Relaxed structures: GeSi7

In GeSi7, one Si atom in 28 (site 3 of 4) was replaced by P, Co or As. All runs used one cell of 32 atoms, in which the atoms and the lattice relaxed.

GeSi7 (P-4m2), relaxed in PBEsol (GPAW):
{"group": "P-4m2", "cell": {"a": 3.871, "c": 10.914}, "sites": [["Ge", "1d", 0, 0, 0.5], ["Si", "1a", 0, 0, 0], ["Si", "2f", 0.5, 0.5, 0.2478], ["Si", "2g", 0, 0.5, 0.1239], ["Si", "2g", 0, 0.5, 0.629]]}

Co substituting for Si (site 3 of 4) in GeSi7 (P-4m2), 1 in 28, spin-polarized, relaxed in r2SCAN (VASP):
32
Lattice="0 7.7322 0 -7.7302 0 0 3.8651 3.8661 10.8122" pbc="T T T"
Si -7.716 0.022 0.028
Si -3.88 0.022 0.028
Si -7.716 3.844 0.028
Si -3.88 3.844 0.028
Si -3.865 5.799 1.334
Si 0 5.799 1.334
Si -3.922 1.933 1.431
Si 0.057 1.933 1.431
Co -5.798 1.933 2.68
Si -1.933 1.933 2.7
Si -5.798 5.799 2.664
Si -1.933 5.799 2.683
Si -5.798 3.806 3.918
Si -5.798 7.793 3.918
Si -1.933 3.866 4.023
Si -1.933 7.732 4.023
Ge -3.891 3.852 5.379
Ge 0.026 3.852 5.379
Ge -3.891 7.746 5.379
Ge 0.026 7.746 5.379
Si -3.884 5.799 6.773
Si 0.019 5.799 6.773
Si -3.875 9.665 6.798
Si 0.01 9.665 6.798
Si -1.933 5.799 8.102
Si 1.933 5.799 8.133
Si -1.933 9.665 8.129
Si 1.933 9.665 8.16
Si -1.933 3.875 9.47
Si 1.933 3.883 9.499
Si -1.933 7.724 9.47
Si 1.933 7.715 9.499

Co substituting for Si (site 3 of 4) in GeSi7 (P-4m2), 1 in 28, spin-polarized, relaxed in PBEsol (GPAW):
32
Lattice="0 7.7345 0 -7.7389 0 0 3.8694 3.8672 10.7855" pbc="T T T"
Si -7.719 0.027 0.033
Si -3.889 0.027 0.033
Si -7.719 3.84 0.033
Si -3.889 3.84 0.033
Si -3.874 5.801 1.331
Si 0.004 5.801 1.331
Si -3.95 1.934 1.445
Si 0.08 1.934 1.445
Co -5.804 1.934 2.653
Si -1.935 1.934 2.683
Si -5.804 5.801 2.668
Si -1.935 5.801 2.673
Si -5.804 3.766 3.882
Si -5.804 7.836 3.882
Si -1.935 3.864 4.009
Si -1.935 7.737 4.009
Ge -3.903 3.847 5.361
Ge 0.033 3.847 5.361
Ge -3.903 7.755 5.361
Ge 0.033 7.755 5.361
Si -3.894 5.801 6.752
Si 0.025 5.801 6.752
Si -3.882 9.668 6.791
Si 0.013 9.668 6.791
Si -1.935 5.801 8.071
Si 1.935 5.801 8.117
Si -1.935 9.668 8.114
Si 1.935 9.668 8.156
Si -1.935 3.88 9.446
Si -1.935 7.722 9.446
Si 1.935 3.889 9.486
Si 1.935 7.713 9.486
